Relaxed structures: PbTe

One point defect at a time was put into PbTe: Te vacancy; Cu interstitial; H interstitial. The perfect cell has 32 atoms. Its lattice was held, and the atoms relaxed.

A neutral Cu interstitial in PbTe (Fm-3m), 32-atom cell, relaxed in PBEsol (Quantum ESPRESSO):
{"group": "I-43m", "cell": {"a": 12.867}, "sites": [["Cu", "2a", 0, 0, 0], ["Pb", "8c", 0.1357, 0.1357, 0.8643], ["Pb", "24g", 0.1224, 0.1224, 0.3717], ["Te", "8c", 0.1203, 0.1203, 0.1203], ["Te", "24g", 0.1193, 0.3731, 0.3731]]}

A neutral H interstitial in PbTe (Fm-3m), 32-atom cell, relaxed in PBEsol (Quantum ESPRESSO):
{"group": "Fmm2", "cell": {"a": 12.867, "b": 18.196, "c": 18.196}, "sites": [["H", "4a", 0, 0, 0.3473], ["Pb", "8b", 0.25, 0.25, 0.2478], ["Pb", "8b", 0.25, 0.25, 0.4989], ["Pb", "8c", 0, 0.1211, 0.6198], ["Pb", "8c", 0, 0.1216, 0.8751], ["Pb", "8c", 0, 0.1303, 0.125], ["Pb", "8c", 0, 0.1398, 0.3752], ["Pb", "8d", 0.2461, 0, 0.7487], ["Pb", "8d", 0.2495, 0, 0.9977], ["Te", "4a", 0, 0, 0.0021], ["Te", "4a", 0, 0, 0.2495], ["Te", "4a", 0, 0, 0.4902], ["Te", "4a", 0, 0, 0.7475], ["Te", "8c", 0, 0.2447, 0.7467], ["Te", "8c", 0, 0.247, 0.0005], ["Te", "16e", 0.2494, 0.1256, 0.3734], ["Te", "16e", 0.2498, 0.1243, 0.1235]]}
